Crystal record: LiCa2AgI6 (R3)

This crystal was built from LiCa2AgCl6 (R3) by replacing Cl by I.

Method
Structure relaxed by r2SCAN in our DFT code. Also run on that structure: the hybrid HSE06 (our DFT code). Relaxed separately: PBEsol (our DFT code).

Computing times, on virtual CPUs of a shared AMD EPYC server
Method | k-points | One run
r2SCAN (our DFT code) | 4×4×4 | 68 s on 1 CPU
PBEsol (our DFT code) | 4×4×4 | 34 s on 1 CPU
r2SCAN+D4 (our DFT code) | 4×4×4 | 46 s on 1 CPU
HSE06 (our DFT code) | 3×3×3 | 53 s on 2 CPUs
PBEsol0+SOC (our DFT code) | 3×3×3 | 3.6 min on 8 CPUs
HSE06+BSE (VASP) | 4×4×4 | not given
One run is the wall time to compute the 10-atom cell from scratch, at fixed geometry with those k-points, plus any analysis of its bands, orbitals and charges, which differs between methods. The time of a method with +BSE in its name includes its semilocal bands and screening, but not the run whose gap it borrows.

Spin-orbit coupling is left out of the properties listed below, though the crystal holds I. The formation energy's elemental references include the I2 molecule.

Structure
The crystal is trigonal (R3). Its primitive cell in fractional coordinates:
a, b, c = 8.366, 8.366, 8.366 Å; α, β, γ = 54.74°, 54.74°, 54.74°
Li 0.9942 0.9942 0.9942
I 0.088 0.3852 0.73
I 0.3852 0.73 0.088
I 0.73 0.088 0.3852
I 0.8905 0.591 0.2243
I 0.591 0.2243 0.8905
I 0.2243 0.8905 0.591
Ca 0.8081 0.8081 0.8081
Ca 0.3095 0.3095 0.3095
Ag 0.4932 0.4932 0.4932

Stability
At 0 K, r2SCAN finds no imaginary vibration at the zone centre.

Properties
Property | Method and value
Band gap (eV) | r2SCAN gives 3.69, HSE06 gives 4.21, PBEsol gives 3.05
Formation energy (eV/atom) | r2SCAN gives −1.561, PBEsol gives −1.410
Volume per atom (Å³) | r2SCAN gives 36.33, PBEsol gives 34.36
Mean static permittivity | r2SCAN gives 10.1, PBEsol gives 9.9
Bulk modulus (GPa) | PBEsol gives 23
Harmonic-mean electron mass (m_e) | r2SCAN gives 0.488, PBEsol gives 0.374

In r2SCAN the gap is direct; the valence edge is mainly I p and Ag d. Local-orbital PBEsol+D3(BJ) in the program SIESTA disagrees on the harmonic-mean electron mass, giving 0.957 m_e. Excitons were added by the Bethe-Salpeter equation (HSE06+BSE, in VASP), on PBEsol bands moved rigidly to the gap of HSE06. In tests, such excitons' binding energies lay up to 35% above those of published calculations. The ions are held still. In a polar crystal their screening weakens the real binding, at times severalfold if it is well under 1 eV. The equation's k-mesh and limited bands can put its refractive index 5% off, or 10% near the absorption edge. HSE06's gap is often 1 to 3 eV too narrow in a wide-gap crystal, and about 1 eV in a thin film, which puts the excitons too low by as much, and an index up to 15% too high. In HSE06+BSE, the lowest direct exciton's binding energy is 0.65 eV, the lowest bright exciton's energy is 3.56 eV and the mean refractive index at 589 nm is 2.25. The binding energy counts from the smallest direct gap, and that exciton is bright.